Crystal record: Ba2Cd2Au4ZnCu (C222)

This crystal was modelled from BaMgAu2Ag (I-4m2) by replacing Mg by Cd, then replacing 50% of the Ag by Zn in an ordered pattern, then replacing Ag by Cu.

How was it computed?
Structure relaxed by r2SCAN in our DFT code. Relaxed separately: the hybrid HSE06 (our DFT code), PBEsol (our DFT code) and the machine-learned potential PET-MAD-S 1.6.

Computing times, on virtual CPUs of a shared AMD EPYC server
Method | k-points | One run
r2SCAN (our DFT code) | 5×5×5 | 1.8 min on 1 CPU
PBEsol (our DFT code) | 5×5×5 | 98 s on 1 CPU
r2SCAN+SOC (our DFT code) | 5×5×5 | 2 min on 2 CPUs
OFR2 (VASP) | 5×5×5 | not given
HSE06 (our DFT code) | 5×5×5 | 69 s on 8 CPUs
HISS (our DFT code) | 5×5×5 | 67 s on 8 CPUs
PET-MAD-S 1.6 | n/a | under 1 s on 1 CPU
One run is the wall time to compute the 10-atom cell from scratch, at fixed geometry with those k-points, plus any analysis of its bands, orbitals and charges, which differs between methods.

HSE06 tends to make a metal's bands too wide and its moments too large, so a GGA is often nearer to measurement. The density of states is a broadened average over interpolated bands, and can be 20% or more from the value at the Fermi level itself.

Where are the atoms?
data_Ba2Cd2Au4ZnCu
_symmetry_space_group_name_H-M 'C222'
_symmetry_Int_Tables_number 21
_cell_length_a 6.269
_cell_length_b 12.279
_cell_length_c 6.251
_cell_angle_alpha 90
_cell_angle_beta 90
_cell_angle_gamma 90
loop_
_atom_site_label
_atom_site_fract_x
_atom_site_fract_y
_atom_site_fract_z
Cd1 0 0.5 0.5
Cd2 0 0 0
Zn1 0 0 0.5
Cu1 0 0.5 0
Ba1 0.25 0.75 0.2485
Au1 0.2497 0.134 0.2501

What does the calculation predict?
Property | r2SCAN | HSE06 | PBEsol | PET-MAD-S 1.6
Formation energy (eV/atom) | −0.473 | −0.434 | −0.399 | −0.479
Volume per atom (Å³) | 24.06 | 24.63 | 23.16 | 24.04
Bulk modulus (GPa) | n/a | n/a | 65 | 60
Density of states at E_F (states/eV per atom) | 0.36 | 0.33 | 0.39 | n/a
Highest phonon at Γ (cm⁻¹) | 139 | n/a | 147 | 144

It has no band gap in r2SCAN. It has none in HSE06 or HISS either. With 7×6×7 k-points in place of 5×5×5, r2SCAN gives a density of states at E_F of 0.44 states/eV per atom.

What is known of its stability?
At 0 K, r2SCAN finds no imaginary vibration at the zone centre.